Computed properties of Ga2Al4As3Sb3 (Pm)

The starting structure is that of AlAs (F-43m), with 1/3 of the Al replaced by Ga and 1/2 of the As replaced by Sb in one ordered arrangement.

Structure relaxed by PBEsol in our DFT code. Also run on that structure: the hybrid HSE06 (VASP). Relaxed separately: the machine-learned potential PET-OMat-S.

Computing times, on virtual CPUs of a shared Intel Xeon (Granite Rapids) server
Method | k-points | One run
PBEsol (our DFT code) | 3×6×2 | 92 s on 1 CPU
r2SCAN+D3(BJ) (VASP) | 3×6×2 | not given
HSE06 (VASP) | 2×3×1 | not given
PET-OMat-S | n/a | under 1 s on 1 CPU
One run is the wall time to compute the 12-atom cell from scratch, at fixed geometry with those k-points, plus any analysis of its bands, orbitals and charges, which differs between methods.

The hardness isn't simulated, but is estimated as 0.151 times the shear modulus, by Teter's empirical rule. In tests on known covalent crystals, that was typically within 20% of the measured hardness, and at times 50% off. It leaves out the hardening of real samples by alloying, dopants and other defects.

The crystal is monoclinic (Pm). Its primitive cell in extended XYZ format, in Å:
12
Lattice="7.2259 0 0.0034 0 4.1795 0 0.0049 0 10.2468" pbc="T T T"
Al 1.215 2.09 7.015
Al 2.395 0 3.308
Al 4.82 0 6.814
Al 6.041 2.09 3.233
Ga 0.081 0 0.043
Ga 3.52 2.09 0.101
As 1.208 2.09 9.489
As 3.597 2.09 2.567
As 0.021 0 2.498
Sb 2.372 0 5.964
Sb 4.816 0 9.448
Sb 6.07 2.09 5.895

Property | PBEsol | HSE06 | PET-OMat-S
Band gap (eV) | 0.39 | 1.24 | n/a
Formation energy (eV/atom) | −0.217 | n/a | −0.251
Volume per atom (Å³) | 25.79 | n/a | 26.83
Bulk modulus (GPa) | 60 | n/a | 54
Vickers hardness estimate (GPa) | 5.1 | n/a | 4.8
Harmonic-mean electron mass (m_e) | 0.060 | n/a | n/a

In PBEsol the gap is direct; the valence edge is mainly Sb p.

At 0 K, PBEsol finds no imaginary vibration at the zone centre.